Relaxed structures: Cu2GaAlO4

A uniaxial stress strained Cu2GaAlO4 along [11-20]. Positive strain is tensile. The atoms and the rest of the lattice relaxed, so that the only stress is the imposed one.

Cu2GaAlO4 (P-3m1), relaxed in PBEsol (VASP):
{"group": "P-3m1", "cell": {"a": 2.912, "c": 11.368}, "sites": [["Al", "1b", 0, 0, 0.5], ["Cu", "2d", "1/3", "2/3", 0.2536], ["Ga", "1a", 0, 0, 0], ["O", "2d", "1/3", "2/3", 0.0911], ["O", "2d", "1/3", "2/3", 0.4166]]}

Cu2GaAlO4 (P-3m1), relaxed in LDA (CP2K):
{"group": "P-3m1", "cell": {"a": 2.882, "c": 11.317}, "sites": [["Al", "1b", 0, 0, 0.5], ["Cu", "2d", "1/3", "2/3", 0.254], ["Ga", "1a", 0, 0, 0], ["O", "2d", "1/3", "2/3", 0.0914], ["O", "2d", "1/3", "2/3", 0.4171]]}

Cu2GaAlO4 (P-3m1), -1% uniaxial strain along [11-20], relaxed in PBEsol (VASP):
{"group": "C2/m", "cell": {"a": 5.056, "b": 2.882, "c": 11.384, "beta": 90.01}, "sites": [["Al", "2c", 0, 0, 0.5], ["Cu", "4i", 0.1663, 0.5, 0.7464], ["Ga", "2a", 0, 0, 0], ["O", "4i", 0.1666, 0.5, 0.5836], ["O", "4i", 0.1671, 0.5, 0.9087]]}

Cu2GaAlO4 (P-3m1), -1% uniaxial strain along [11-20], relaxed in LDA (CP2K):
{"group": "C2/m", "cell": {"a": 5.004, "b": 2.853, "c": 11.333, "beta": 90.04}, "sites": [["Al", "2c", 0, 0, 0.5], ["Cu", "4i", 0.1664, 0.5, 0.746], ["Ga", "2a", 0, 0, 0], ["O", "4i", 0.1666, 0.5, 0.5831], ["O", "4i", 0.1672, 0.5, 0.9083]]}

Cu2GaAlO4 (P-3m1), -0.5% uniaxial strain along [11-20], relaxed in PBEsol (VASP):
{"group": "C2/m", "cell": {"a": 5.05, "b": 2.897, "c": 11.376, "beta": 90.01}, "sites": [["Al", "2c", 0, 0, 0.5], ["Cu", "4i", 0.1665, 0.5, 0.7464], ["Ga", "2a", 0, 0, 0], ["O", "4i", 0.1666, 0.5, 0.5835], ["O", "4i", 0.1669, 0.5, 0.9088]]}

Cu2GaAlO4 (P-3m1), -0.5% uniaxial strain along [11-20], relaxed in LDA (CP2K):
{"group": "C2/m", "cell": {"a": 4.998, "b": 2.868, "c": 11.325, "beta": 90.02}, "sites": [["Al", "2c", 0, 0, 0.5], ["Cu", "4i", 0.1665, 0.5, 0.746], ["Ga", "2a", 0, 0, 0], ["O", "4i", 0.1666, 0.5, 0.583], ["O", "4i", 0.1669, 0.5, 0.9085]]}

Cu2GaAlO4 (P-3m1), +0.5% uniaxial strain along [11-20], relaxed in PBEsol (VASP):
{"group": "C2/m", "cell": {"a": 5.037, "b": 2.926, "c": 11.36, "beta": 90.01}, "sites": [["Al", "2c", 0, 0, 0.5], ["Cu", "4i", 0.1668, 0.5, 0.2536], ["Ga", "2a", 0, 0, 0], ["O", "4i", 0.1665, 0.5, 0.091], ["O", "4i", 0.1667, 0.5, 0.4167]]}

Cu2GaAlO4 (P-3m1), +0.5% uniaxial strain along [11-20], relaxed in LDA (CP2K):
{"group": "C2/m", "cell": {"a": 4.985, "b": 2.896, "c": 11.309, "beta": 90.02}, "sites": [["Al", "2c", 0, 0, 0.5], ["Cu", "4i", 0.1668, 0.5, 0.254], ["Ga", "2a", 0, 0, 0], ["O", "4i", 0.1664, 0.5, 0.0913], ["O", "4i", 0.1667, 0.5, 0.4171]]}

Cu2GaAlO4 (P-3m1), +1% uniaxial strain along [11-20], relaxed in PBEsol (VASP):
{"group": "C2/m", "cell": {"a": 5.03, "b": 2.941, "c": 11.352, "beta": 90.01}, "sites": [["Al", "2c", 0, 0, 0.5], ["Cu", "4i", 0.167, 0.5, 0.2536], ["Ga", "2a", 0, 0, 0], ["O", "4i", 0.1663, 0.5, 0.0909], ["O", "4i", 0.1668, 0.5, 0.4167]]}

Cu2GaAlO4 (P-3m1), +1% uniaxial strain along [11-20], relaxed in LDA (CP2K):
{"group": "C2/m", "cell": {"a": 4.979, "b": 2.911, "c": 11.301, "beta": 90.03}, "sites": [["Al", "2c", 0, 0, 0.5], ["Cu", "4i", 0.167, 0.5, 0.254], ["Ga", "2a", 0, 0, 0], ["O", "4i", 0.1662, 0.5, 0.0912], ["O", "4i", 0.1668, 0.5, 0.4172]]}

Cu2GaAlO4 (P-3m1), +1% uniaxial strain along [11-20], other dimensions held, relaxed in PBEsol (VASP):
{"group": "C2/m", "cell": {"a": 5.043, "b": 2.941, "c": 11.368, "beta": 90.0}, "sites": [["Al", "2c", 0, 0, 0.5], ["Cu", "4i", 0.167, 0.5, 0.7464], ["Ga", "2a", 0, 0, 0], ["O", "4i", 0.1664, 0.5, 0.9092], ["O", "4i", 0.1668, 0.5, 0.5833]]}

Cu2GaAlO4 (P-3m1), +1% uniaxial strain along [11-20], other dimensions held, relaxed in LDA (CP2K):
{"group": "C2/m", "cell": {"a": 4.992, "b": 2.911, "c": 11.317, "beta": 90.0}, "sites": [["Al", "2c", 0, 0, 0.5], ["Cu", "4i", 0.167, 0.5, 0.7461], ["Ga", "2a", 0, 0, 0], ["O", "4i", 0.1663, 0.5, 0.9089], ["O", "4i", 0.1668, 0.5, 0.5828]]}
